Relaxed structures: GaAs

One point defect at a time was put into GaAs: As vacancy; Ga-on-As antisite; Ga interstitial. The perfect cell has 36 atoms. Its lattice was held, and the atoms relaxed.

A neutral Ga-on-As antisite in GaAs (P63mc), 36-atom cell, relaxed in PBEsol (GPAW):
{"group": "R3m", "cell": {"a": 12.031, "c": 19.828}, "sites": [["As", "3a", 0, 0, 0.3192], ["As", "3a", 0, 0, 0.9873], ["As", "9b", 0.1093, 0.5547, 0.1513], ["As", "9b", 0.1105, 0.5553, 0.8198], ["As", "9b", 0.1106, 0.2211, 0.822], ["As", "18c", 0.0007, 0.3319, 0.6533], ["Ga", "3a", 0, 0, 0.1119], ["Ga", "3a", 0, 0, 0.4438], ["Ga", "3a", 0, 0, 0.6561], ["Ga", "3a", 0, 0, 0.7767], ["Ga", "9b", 0.1097, 0.2193, 0.6083], ["Ga", "9b", 0.1104, 0.5552, 0.6122], ["Ga", "9b", 0.1105, 0.5552, 0.9447], ["Ga", "18c", 0.0006, 0.3356, 0.4444]]}

A neutral Ga interstitial in GaAs (P63mc), 36-atom cell, relaxed in PBEsol (GPAW):
{"group": "R3m", "cell": {"a": 12.031, "c": 19.828}, "sites": [["As", "9b", 0.1049, 0.5524, 0.5398], ["As", "9b", 0.1104, 0.5552, 0.8753], ["As", "9b", 0.1108, 0.2216, 0.5434], ["As", "9b", 0.2155, 0.1077, 0.3774], ["As", "9b", 0.2211, 0.1105, 0.0403], ["As", "9b", 0.222, 0.4439, 0.375], ["Ga", "3a", 0, 0, 0.9402], ["Ga", "9b", 0.0994, 0.5497, 0.6675], ["Ga", "9b", 0.1105, 0.5552, 0.9995], ["Ga", "9b", 0.1111, 0.2222, 0.6678], ["Ga", "9b", 0.2155, 0.1077, 0.1644], ["Ga", "9b", 0.2203, 0.4407, 0.4991], ["Ga", "9b", 0.2209, 0.1105, 0.5017]]}
